Computed properties of YGa2Al2N5 (Cm)

YGa2Al2N5 was built from YSc2Al2N5 (Cm; itself made from ScN by substitution) by replacing Sc by Ga.

PBE: plane-wave DFT (Quantum ESPRESSO), gave the structure
PET-OMAD-S+D3(BJ): machine-learned potential, relaxed for itself
r2SCAN: meta-GGA DFT (VASP), at the PBE geometry

Computing times, on virtual CPUs of a shared server
Method | k-points | One run
PBE (Quantum ESPRESSO) | 8×8×8 | 2.5 min on 8 CPUs
r2SCAN (VASP) | 8×8×8 | not given
PET-OMAD-S+D3(BJ) | n/a | under 1 s on 1 CPU
One run is the wall time to compute the 10-atom cell from scratch, at fixed geometry with those k-points, plus any analysis of its bands, orbitals and charges, which differs between methods.

A machine-learned potential finds that this structure, once disturbed, distorts and gains at least 185 meV per atom.

data_YGa2Al2N5
_symmetry_space_group_name_H-M 'Cm'
_symmetry_Int_Tables_number 8
_cell_length_a 10.089
_cell_length_b 3.038
_cell_length_c 7.633
_cell_angle_alpha 90
_cell_angle_beta 116.07
_cell_angle_gamma 90
loop_
_atom_site_label
_atom_site_fract_x
_atom_site_fract_y
_atom_site_fract_z
N1 0.7948 0 0.6928
N2 0.9954 0 0.4896
N3 0.2124 0 0.3257
N4 0.363 0 0.0775
N5 0.5848 0 0.8446
Al1 0.1981 0 0.8001
Al2 0.3993 0 0.5991
Ga1 0.6192 0 0.4378
Ga2 0.8232 0 0.225
Y1 0.0098 0 0.0079

Y has 6 N at 2.29 to 2.43 Å; Al has 6 N at 1.98 to 2.35 Å; Ga has 5 N at 1.97 to 2.21 Å.

At 0 K, PET-OMAD-S+D3(BJ) finds no imaginary vibration in a supercell of 40 atoms.

Band gap (eV): PBE gives 1.87, r2SCAN gives 2.31
Formation energy (eV/atom): PBE gives −0.710, PET-OMAD-S+D3(BJ) gives −1.016
Volume per atom (Å³): PBE gives 10.51, PET-OMAD-S+D3(BJ) gives 9.80
Bulk modulus (GPa): PET-OMAD-S+D3(BJ) gives 207

In PBE the gap is nearly direct; the valence edge is mainly N p.